Relaxed structures: TiO2

In TiO2, every Ti atom was replaced by V, Ta or W. Each began in the structure of TiO2, and the atoms and the lattice relaxed within its symmetry.

WO2 (I41/amd), relaxed in r2SCAN (VASP):
{"group": "I4_1/amd", "origin": 2, "cell": {"a": 3.974, "c": 8.23}, "sites": [["O", "8e", 0, 0.25, 0.1305], ["W", "4a", 0, 0.25, 0.875]]}

TaO2 (I41/amd), held on the lattice of TiO2, relaxed in r2SCAN (VASP):
{"group": "I4_1/amd", "origin": 2, "cell": {"a": 3.786, "c": 9.59}, "sites": [["O", "8e", 0, 0.25, 0.1095], ["Ta", "4a", 0, 0.25, 0.875]]}

TaO2 (I41/amd), held on the lattice of TiO2, relaxed in PBEsol (VASP):
{"group": "I4_1/amd", "origin": 2, "cell": {"a": 3.773, "c": 9.563}, "sites": [["O", "8e", 0, 0.25, 0.109], ["Ta", "4a", 0, 0.25, 0.875]]}
